Relaxed structures: Ni

In pure Ni, one Ni atom in 27 was replaced by As, In or Pb. All runs used one cell of 27 atoms, in which the atoms and the lattice relaxed.

As substituting for Ni in Ni (Fm-3m), 1 in 27, spin-polarized, relaxed in PBEsol:
{"group": "Fm-3m", "cell": {"a": 10.419}, "sites": [["As", "4a", 0, 0, 0], ["Ni", "24e", 0, 0, 0.3341], ["Ni", "32f", 0.1668, 0.1668, 0.3332], ["Ni", "48h", 0, 0.1674, 0.1674]]}

In substituting for Ni in Ni (Fm-3m), 1 in 27, spin-polarized, relaxed in PBEsol:
{"group": "Fm-3m", "cell": {"a": 10.494}, "sites": [["In", "4a", 0, 0, 0], ["Ni", "24e", 0, 0, 0.3332], ["Ni", "32f", 0.1668, 0.1668, 0.3332], ["Ni", "48h", 0, 0.1704, 0.1704]]}

Pb substituting for Ni in Ni (Fm-3m), 1 in 27, spin-polarized, relaxed in PBEsol:
{"group": "Fm-3m", "cell": {"a": 10.528}, "sites": [["Ni", "24e", 0, 0, 0.3338], ["Ni", "32f", 0.1668, 0.1668, 0.3332], ["Ni", "48h", 0, 0.1715, 0.1715], ["Pb", "4a", 0, 0, 0]]}
